Cubic AlNbO4 from first principles

This crystal was derived from AlVO4 (C2221) by replacing V by Nb.

HSE06: hybrid DFT (our DFT code), gave the structure
r2SCAN: meta-GGA DFT (our DFT code), relaxed for itself
PET-OMAD-S: machine-learned potential, relaxed for itself
TASK: meta-GGA DFT (GPAW), at the HSE06 geometry

Computing times, on virtual CPUs of a shared AMD EPYC server
Method | k-points | One run
HSE06 (our DFT code) | 6×6×6 | 44 s on 2 CPUs
HSE06 (VASP) | 3×3×3 | not given
r2SCAN (our DFT code) | 6×6×6 | 18 s on 1 CPU
TASK (GPAW) | 6×6×6 | not given
r2SCAN+D3(BJ)-ATM (our DFT code) | 6×6×6 | 12 s on 1 CPU
TASK (VASP) | 6×6×6 | not given
B1WC (VASP) | 3×3×3 | not given
HSE06+BSE (VASP) | 6×6×6 | not given
PET-OMAD-S | n/a | under 1 s on 1 CPU
One run is the wall time to compute the 6-atom cell from scratch, at fixed geometry with those k-points, plus any analysis of its bands, orbitals and charges, which differs between methods. Semilocal runs correct the energies, forces and stresses of HSE06 (VASP) and B1WC (VASP) for a coarse k-mesh, and a single run's time leaves them out. The time of a method with +BSE in its name includes its semilocal bands and screening, but not the run whose gap it borrows.

TASK is a meta-GGA for band gaps, whose exchange depends strongly on the kinetic energy density, with LDA correlation.

The crystal is cubic, F-43m (No. 216), with a = 8.251 Å. Its sites are O 16e (0.128, 0.128, 0.872); Al 4d (1/4, 1/4, 3/4); Nb 4a (0, 0, 0). Nb has 4 O at 1.83 Å; Al has 4 O at 1.75 Å.

Property | Method and value
Band gap (eV) | HSE06 gives 6.60, r2SCAN gives 5.47, TASK gives 6.21
Formation energy (eV/atom) | HSE06 gives −2.903, r2SCAN gives −2.977
Volume per atom (Å³) | HSE06 gives 23.41, r2SCAN gives 23.60, PET-OMAD-S gives 23.73
Bulk modulus (GPa) | PET-OMAD-S gives 94
Harmonic-mean electron mass (m_e) | r2SCAN gives 2.389, TASK gives 2.865
Shear modulus (GPa) | PET-OMAD-S gives 19
Debye temperature from elasticity (K) | PET-OMAD-S gives 350
Highest TO phonon at Γ (cm⁻¹) | HSE06 gives 1059, r2SCAN gives 1042, PET-OMAD-S gives 1017

In HSE06 the gap is direct; the valence edge is mainly O p; the conduction edge is mainly O s. Excitons were added by the Bethe-Salpeter equation (HSE06+BSE, in VASP), on PBEsol bands moved rigidly to the gap of HSE06. In tests, such excitons' binding energies lay up to 35% above those of published calculations. The ions are held still. In a polar crystal their screening weakens the real binding, at times severalfold if it is well under 1 eV. The equation's k-mesh and limited bands can put its refractive index 5% off, or 10% near the absorption edge. HSE06's gap is often 1 to 3 eV too narrow in a wide-gap crystal, and about 1 eV in a thin film, which puts the excitons too low by as much, and an index up to 15% too high. In HSE06+BSE, the lowest direct exciton's binding energy is 2.88 eV, the lowest bright exciton's energy is 4.16 eV and the mean refractive index at 589 nm is 1.61. The binding energy counts from the smallest direct gap, and that exciton is dark or weak.

A sample of this composition has been made, with a cell that fits C2/m (Powder Diffraction, 1991).

At 0 K, HSE06 finds no imaginary vibration at the zone centre.